Relaxed structures: Ba2MgAu3Zn4

One point defect at a time was put into Ba2MgAu3Zn4: Au vacancy (4-fold site); Ba interstitial. The perfect cell has 30 atoms. Its lattice was held, and the atoms relaxed.

Ba2MgAu3Zn4 (P-4m2), relaxed in PBEsol:
{"group": "P-4m2", "cell": {"a": 4.427, "c": 11.37}, "sites": [["Au", "1b", 0.5, 0.5, 0], ["Au", "2g", 0, 0.5, 0.3737], ["Ba", "2g", 0, 0.5, 0.739], ["Mg", "1a", 0, 0, 0], ["Zn", "1c", 0.5, 0.5, 0.5], ["Zn", "1d", 0, 0, 0.5], ["Zn", "2g", 0, 0.5, 0.1392]]}

A neutral Au vacancy (4-fold site) in Ba2MgAu3Zn4 (P-4m2), 30-atom cell, relaxed in PBEsol:
{"group": "C222", "cell": {"a": 6.261, "b": 18.784, "c": 11.37}, "sites": [["Au", "4g", 0, 0.1723, 0], ["Au", "4k", 0.25, 0.25, 0.3886], ["Au", "8l", 0.2491, 0.0798, 0.6322], ["Ba", "4k", 0.25, 0.25, 0.7241], ["Ba", "8l", 0.2447, 0.4174, 0.2546], ["Mg", "2a", 0, 0, 0], ["Mg", "4g", 0, 0.3212, 0], ["Zn", "2c", 0, 0.5, 0.5], ["Zn", "2d", 0, 0, 0.5], ["Zn", "4h", 0, 0.1588, 0.5], ["Zn", "4h", 0, 0.3412, 0.5], ["Zn", "4k", 0.25, 0.25, 0.154], ["Zn", "8l", 0.2384, 0.0923, 0.8632]]}

A neutral Ba interstitial in Ba2MgAu3Zn4 (P-4m2), 30-atom cell, relaxed in PBEsol:
31
Lattice="4.4274 4.4274 0 -8.8548 4.4274 0 0 0 11.3699" pbc="T T T"
Mg 0.272 4.588 0.002
Mg -4.508 8.37 0.037
Au -3.157 2.625 0.056
Zn -0.768 2.085 0.155
Au 2.227 2.473 0.868
Zn -2.223 4.725 1.165
Zn -6.732 4.435 1.693
Zn 2.376 4.911 1.74
Ba -4.47 2.374 2.914
Ba -4.362 6.67 3.07
Ba 0.196 2.288 3.208
Au -2.092 4.455 3.689
Au 2.193 4.675 4.331
Au -6.476 4.406 4.378
Zn -2.156 2.565 5.534
Zn -4.026 4.395 5.501
Zn -2.08 6.333 5.527
Zn -4.386 8.774 5.55
Zn -0.149 4.528 5.551
Zn -6.408 6.818 5.619
Au 0.157 2.267 6.693
Au -4.251 6.545 6.918
Au -4.268 2.175 6.952
Ba -6.347 4.17 7.658
Ba 2.438 4.81 8.069
Ba -2.081 4.243 8.523
Zn -4.066 6.787 9.401
Ba 1.466 1.978 9.51
Zn -0.249 6.63 9.505
Mg -4.742 4.825 11.175
Au -2.164 6.966 11.216
